Relaxed structures from a DFT study of P on Al's site in AlN (P63mc); P relaxed off the site

They can include metastable forms, forms that only their symmetry keeps from distorting, and reference structures, such as a clean host or a free molecule. Many lattices were held, and may come from another functional.

A supercell with the defect (35 Al, 36 N and 1 P atoms, charge -2), relaxed in r2SCAN:
72
Lattice="9.3154 0 0 4.6577 8.0673 0 0 0 9.952" pbc="T T T"
Al 2.994 1.855 0.039
Al 10.866 4.354 0.039
Al 4.672 4.49 0.005
Al 9.31 7.168 0.004
P 9.791 2.063 0.137
N 6.215 1.787 1.896
N 4.668 4.487 1.906
N 7.793 4.465 1.882
N 6.211 7.206 1.882
N 9.314 7.17 1.908
N 12.418 7.177 1.896
N 3.118 1.789 1.952
N 10.871 4.494 1.952
Al 4.669 0.896 2.49
Al 7.748 0.888 2.548
Al 3.107 3.587 2.507
Al 6.23 3.574 2.473
Al 4.658 6.298 2.473
Al 7.764 6.276 2.468
Al 10.873 6.284 2.49
Al 1.578 0.909 2.603
Al 9.338 3.603 2.605
N 9.306 1.788 2.718
N 4.657 0.891 4.385
N 3.117 3.593 4.4
N 6.216 3.59 4.372
N 4.663 6.279 4.371
N 7.764 6.276 4.37
N 10.863 6.277 4.385
N 1.653 0.838 4.503
N 7.644 0.828 4.464
N 9.314 3.703 4.504
Al 9.289 1.778 4.731
Al 3.137 1.794 5.003
Al 6.178 1.79 4.997
Al 4.667 4.488 4.973
Al 7.743 4.506 4.998
Al 10.884 4.509 5.004
Al 6.221 7.142 4.997
Al 12.402 7.145 4.997
Al 9.317 7.172 4.988
N 9.269 1.765 6.751
N 3.112 1.806 6.875
N 6.151 1.817 6.86
N 4.664 4.484 6.865
N 7.726 4.495 6.878
N 10.883 4.48 6.877
N 6.204 7.131 6.877
N 12.413 7.106 6.86
N 9.309 7.166 6.899
Al 1.511 0.903 7.325
Al 9.3 3.544 7.327
Al 7.723 0.873 7.424
Al 4.643 0.904 7.524
Al 3.116 3.592 7.466
Al 6.2 3.577 7.478
Al 4.645 6.27 7.477
Al 7.757 6.271 7.489
Al 10.867 6.258 7.525
N 7.441 0.711 9.188
N 1.566 0.889 9.198
N 9.315 3.597 9.201
N 3.163 3.62 9.339
N 4.552 0.911 9.415
N 6.206 3.576 9.374
N 10.827 6.176 9.415
N 4.646 6.277 9.373
N 7.742 6.263 9.382
Al 6.186 1.746 9.93
Al 7.774 4.435 9.924
Al 6.175 7.204 9.923
Al 12.368 7.174 9.931

A supercell with the defect (95 Al, 96 N and 1 P atoms, charge -2), relaxed in r2SCAN:
192
Lattice="12.4205 0 0 6.2102 10.7565 0 0 0 14.928" pbc="T T T"
Al 6.168 1.797 0.015
Al 4.677 4.493 0.006
Al 7.775 4.474 0.006
Al 12.427 7.141 0.009
Al 15.507 7.132 0.015
Al 6.209 7.186 0.006
Al 9.317 7.172 0.001
Al 10.846 9.881 0.008
Al 13.966 9.856 0
Al 3.016 1.866 0.051
Al 13.992 4.367 0.052
P 12.918 2.078 0.156
N 6.209 1.799 1.916
N 9.317 1.787 1.908
N 4.663 4.485 1.913
N 7.776 4.481 1.91
N 10.898 4.461 1.896
N 6.217 7.183 1.91
N 9.319 7.173 1.901
N 12.421 7.168 1.912
N 15.531 7.167 1.916
N 7.76 9.897 1.896
N 10.866 9.862 1.912
N 13.969 9.858 1.91
N 17.074 9.864 1.908
N 3.129 1.789 1.961
N 13.982 4.504 1.962
Al 4.669 0.897 2.512
Al 7.766 0.899 2.488
Al 3.104 3.585 2.526
Al 6.217 3.587 2.495
Al 9.338 3.57 2.492
Al 4.663 6.28 2.495
Al 7.768 6.278 2.488
Al 10.872 6.263 2.486
Al 13.979 6.284 2.512
Al 6.208 8.991 2.492
Al 9.307 8.974 2.486
Al 12.418 8.962 2.49
Al 15.529 8.965 2.488
Al 1.58 0.909 2.613
Al 10.853 0.888 2.564
Al 12.445 3.604 2.613
N 12.414 1.79 2.731
N 4.682 0.893 4.412
N 7.743 0.896 4.392
N 3.115 3.591 4.427
N 6.215 3.589 4.397
N 9.319 3.587 4.4
N 4.663 6.277 4.397
N 7.764 6.276 4.39
N 10.858 6.286 4.389
N 13.982 6.297 4.412
N 9.321 8.95 4.389
N 15.515 8.947 4.392
N 6.214 8.966 4.4
N 12.417 8.962 4.393
N 1.662 0.837 4.515
N 10.754 0.831 4.493
N 12.424 3.71 4.516
Al 12.411 1.788 4.738
Al 3.14 1.792 5.023
Al 6.214 1.794 4.986
Al 9.284 1.789 5.008
Al 4.667 4.487 4.989
Al 7.766 4.484 4.977
Al 10.854 4.508 5.018
Al 13.99 4.513 5.023
Al 6.214 7.173 4.977
Al 9.316 7.171 4.978
Al 12.418 7.171 4.981
Al 15.528 7.174 4.986
Al 7.779 9.836 5.018
Al 17.059 9.835 5.007
Al 10.867 9.858 4.981
Al 13.972 9.859 4.974
N 12.415 1.789 6.808
N 3.127 1.803 6.912
N 6.209 1.795 6.884
N 9.286 1.803 6.899
N 4.668 4.488 6.886
N 7.756 4.487 6.876
N 10.845 4.497 6.907
N 13.993 4.496 6.912
N 6.212 7.162 6.876
N 9.314 7.17 6.881
N 12.416 7.172 6.883
N 15.527 7.169 6.884
N 7.765 9.832 6.907
N 17.073 9.83 6.899
N 10.867 9.856 6.883
N 13.967 9.857 6.877
Al 1.535 0.904 7.409
Al 10.875 0.901 7.403
Al 12.418 3.566 7.409
Al 4.664 0.893 7.478
Al 7.754 0.892 7.476
Al 3.117 3.592 7.475
Al 6.214 3.585 7.473
Al 9.303 3.59 7.472
Al 4.659 6.278 7.473
Al 7.763 6.275 7.471
Al 10.865 6.281 7.48
Al 13.973 6.282 7.478
Al 6.208 8.951 7.472
Al 9.32 8.958 7.48
Al 12.419 8.963 7.476
Al 15.517 8.958 7.476
N 1.549 0.893 9.328
N 10.852 0.888 9.315
N 12.415 3.584 9.328
N 4.663 0.889 9.368
N 7.746 0.886 9.365
N 3.116 3.592 9.36
N 6.213 3.583 9.369
N 9.303 3.592 9.356
N 4.656 6.279 9.369
N 7.763 6.275 9.371
N 10.867 6.285 9.372
N 13.969 6.283 9.368
N 6.209 8.95 9.356
N 9.324 8.958 9.372
N 12.417 8.962 9.376
N 15.508 8.955 9.365
Al 3.101 1.792 9.923
Al 9.307 1.789 9.925
Al 12.402 1.782 9.899
Al 10.863 4.479 9.925
Al 13.97 4.478 9.924
Al 7.758 9.857 9.925
Al 17.071 9.855 9.926
Al 6.206 1.789 9.973
Al 4.662 4.484 9.957
Al 7.762 4.48 9.966
Al 6.208 7.171 9.966
Al 9.314 7.17 9.969
Al 12.421 7.17 9.973
Al 15.52 7.169 9.973
Al 10.868 9.861 9.973
Al 13.97 9.858 9.974
N 3.099 1.799 11.809
N 9.282 1.805 11.797
N 12.388 1.774 11.784
N 4.669 4.488 11.843
N 10.852 4.485 11.815
N 13.975 4.473 11.809
N 7.758 9.844 11.815
N 17.072 9.825 11.797
N 6.196 1.79 11.866
N 7.76 4.484 11.859
N 6.21 7.167 11.859
N 9.314 7.17 11.865
N 12.42 7.164 11.87
N 15.516 7.159 11.866
N 10.862 9.863 11.87
N 13.967 9.856 11.869
Al 1.529 0.896 12.348
Al 12.408 3.564 12.349
Al 10.824 0.871 12.43
Al 3.11 3.588 12.42
Al 9.317 3.568 12.433
Al 10.867 6.26 12.448
Al 6.196 8.973 12.433
Al 9.303 8.97 12.448
Al 4.63 0.91 12.469
Al 7.766 0.899 12.468
Al 6.209 3.584 12.453
Al 13.971 6.244 12.469
Al 4.656 6.275 12.453
Al 7.76 6.273 12.454
Al 12.416 8.961 12.465
Al 15.529 8.965 12.468
N 10.569 0.724 14.186
N 1.592 0.891 14.2
N 12.435 3.62 14.201
N 3.169 3.622 14.299
N 9.309 3.57 14.335
N 10.865 6.248 14.348
N 6.193 8.967 14.335
N 9.291 8.974 14.348
N 4.605 0.922 14.367
N 7.683 0.897 14.359
N 6.22 3.593 14.351
N 13.969 6.216 14.368
N 4.669 6.28 14.351
N 7.762 6.274 14.351
N 12.397 8.95 14.359
N 15.486 8.895 14.36
Al 9.306 1.749 14.916
Al 10.877 4.427 14.916
Al 7.72 9.896 14.915
Al 17.036 9.874 14.916

A supercell with the defect (35 Al, 36 N and 1 P atoms, charge -2), relaxed in HSE06 with r2SCAN's correction to the forces for the k-mesh:
72
Lattice="9.3133 0 0 4.6567 8.0656 0 0 0 9.9491" pbc="T T T"
Al 2.995 1.852 0.04
Al 10.862 4.356 0.039
Al 4.671 4.49 0.005
Al 9.309 7.167 0.004
P 9.782 2.059 0.139
N 6.214 1.786 1.895
N 4.667 4.487 1.906
N 7.792 4.463 1.881
N 6.21 7.205 1.88
N 9.312 7.168 1.907
N 12.415 7.176 1.895
N 3.118 1.788 1.951
N 10.869 4.494 1.95
Al 4.669 0.896 2.489
Al 7.747 0.888 2.546
Al 3.106 3.586 2.505
Al 6.229 3.574 2.471
Al 4.657 6.297 2.471
Al 7.762 6.274 2.466
Al 10.871 6.283 2.489
Al 1.578 0.91 2.602
Al 9.337 3.601 2.603
N 9.304 1.787 2.72
N 4.656 0.891 4.383
N 3.116 3.593 4.398
N 6.215 3.589 4.37
N 4.663 6.278 4.37
N 7.762 6.274 4.369
N 10.861 6.276 4.383
N 1.653 0.839 4.502
N 7.641 0.828 4.462
N 9.313 3.702 4.503
Al 9.286 1.777 4.73
Al 3.136 1.794 5.002
Al 6.177 1.79 4.996
Al 4.666 4.487 4.97
Al 7.742 4.506 4.997
Al 10.882 4.508 5.003
Al 6.22 7.141 4.996
Al 12.399 7.144 4.995
Al 9.315 7.17 4.986
N 9.266 1.764 6.748
N 3.111 1.805 6.874
N 6.15 1.818 6.858
N 4.662 4.483 6.863
N 7.725 4.494 6.877
N 10.88 4.479 6.876
N 6.203 7.13 6.876
N 12.41 7.104 6.858
N 9.308 7.165 6.896
Al 1.509 0.904 7.323
Al 9.299 3.542 7.325
Al 7.721 0.873 7.422
Al 4.643 0.903 7.522
Al 3.115 3.591 7.465
Al 6.199 3.577 7.475
Al 4.645 6.268 7.475
Al 7.756 6.27 7.487
Al 10.865 6.258 7.522
N 7.437 0.71 9.184
N 1.556 0.899 9.198
N 9.317 3.583 9.201
N 3.16 3.617 9.34
N 4.55 0.91 9.411
N 6.205 3.575 9.371
N 10.823 6.174 9.412
N 4.646 6.276 9.371
N 7.741 6.262 9.379
Al 6.184 1.745 9.926
Al 7.774 4.432 9.919
Al 6.174 7.205 9.918
Al 12.364 7.172 9.927

A supercell with the defect (35 Al, 36 N and 1 P atoms, charge -2), relaxed in PBEsol with r2SCAN's correction to the forces for the k-mesh:
72
Lattice="9.3391 0 0 4.6695 8.0879 0 0 0 9.9644" pbc="T T T"
Al 2.999 1.855 0.039
Al 10.888 4.365 0.039
Al 4.681 4.501 0.005
Al 9.336 7.187 0.003
P 9.794 2.052 0.158
N 6.231 1.792 1.897
N 4.679 4.499 1.91
N 7.813 4.477 1.883
N 6.227 7.224 1.883
N 9.338 7.188 1.91
N 12.45 7.195 1.898
N 3.128 1.793 1.954
N 10.899 4.507 1.953
Al 4.683 0.898 2.492
Al 7.767 0.89 2.543
Al 3.115 3.596 2.507
Al 6.246 3.585 2.473
Al 4.671 6.314 2.473
Al 7.784 6.292 2.468
Al 10.901 6.302 2.492
Al 1.585 0.911 2.601
Al 9.363 3.616 2.604
N 9.331 1.794 2.72
N 4.67 0.894 4.39
N 3.125 3.603 4.406
N 6.233 3.6 4.376
N 4.677 6.296 4.376
N 7.785 6.293 4.374
N 10.891 6.294 4.39
N 1.656 0.843 4.509
N 7.665 0.832 4.467
N 9.339 3.711 4.511
Al 9.313 1.783 4.742
Al 3.146 1.8 5.009
Al 6.194 1.796 5.001
Al 4.68 4.5 4.977
Al 7.762 4.519 5.003
Al 10.914 4.521 5.011
Al 6.238 7.159 5.002
Al 9.342 7.191 4.993
Al 12.435 7.163 5.001
N 9.292 1.768 6.753
N 3.121 1.81 6.887
N 6.168 1.823 6.87
N 4.675 4.495 6.875
N 7.746 4.507 6.888
N 10.909 4.491 6.889
N 6.22 7.148 6.887
N 12.446 7.124 6.87
N 9.334 7.185 6.908
Al 1.514 0.905 7.332
Al 9.323 3.552 7.336
Al 7.744 0.876 7.429
Al 4.658 0.906 7.534
Al 3.123 3.6 7.476
Al 6.216 3.587 7.487
Al 4.658 6.285 7.487
Al 7.778 6.288 7.498
Al 10.896 6.277 7.535
N 7.469 0.719 9.202
N 1.559 0.895 9.213
N 9.336 3.592 9.218
N 4.563 0.914 9.429
N 3.165 3.626 9.356
N 6.22 3.585 9.387
N 10.855 6.191 9.429
N 4.658 6.292 9.387
N 7.763 6.279 9.396
Al 6.201 1.753 9.942
Al 7.794 4.445 9.933
Al 6.192 7.223 9.932
Al 12.401 7.191 9.942
